Computed properties of Mg3Cu5 (Amm2)

The starting structure is that of Cu (Fm-3m), with 3/8 of the Cu replaced by Mg in one ordered arrangement.

How was it computed?
Quantum ESPRESSO relaxed the cell in PBEsol, with GBRV 1.5 ultrasoft PBEsol pseudopotentials, cutoffs of 45 Ry for the orbitals and 360 Ry for the density, and Gaussian smearing of 0.1 eV. A copy was also relaxed with the machine-learned potential PET-MAD-S 1.6.

Computing times, on virtual CPUs of a shared server
Method | k-points | One run
PBEsol (Quantum ESPRESSO) | 14×7×7 | 3.5 min on 8 CPUs
PET-MAD-S 1.6 | n/a | under 1 s on 1 CPU
One run is the wall time to compute the 8-atom cell from scratch, at fixed geometry with those k-points, plus any analysis of its bands, orbitals and charges, which differs between methods.

The density of states is a broadened average over interpolated bands, and can be 20% or more from the value at the Fermi level itself. A review of the runs doubts the density of states, as the k-mesh, or the interpolation on it, may be too coarse.

Where are the atoms?
Orthorhombic, Amm2 (No. 38), with a = 2.874 Å, b = 11.901 Å, c = 6.588 Å
Mg 2a (0, 0, 0.940), 4e (1/2, 0.1274, 0.295)
Cu 4e (1/2, 0.3511, 0.213), 4d (0, 0.2769, 0.498), 2a (0, 0, 0.548)

What does the calculation predict?
Property | Method and value
Formation energy (eV/atom) | PBEsol gives −0.023, PET-MAD-S 1.6 gives −0.016
Volume per atom (Å³) | PBEsol gives 14.08, PET-MAD-S 1.6 gives 14.29
Bulk modulus (GPa) | PET-MAD-S 1.6 gives 83
Density of states at E_F (states/eV per atom) | PBEsol gives 0.30

It has no band gap in PBEsol, and the states at the Fermi level are mainly Cu p and Cu d. The force field EAM disagrees on the volume per atom, giving 15.83 Å³.

What is known of its stability?
At 0 K, PET-MAD-S 1.6 finds no imaginary vibration in a supercell of 16 atoms.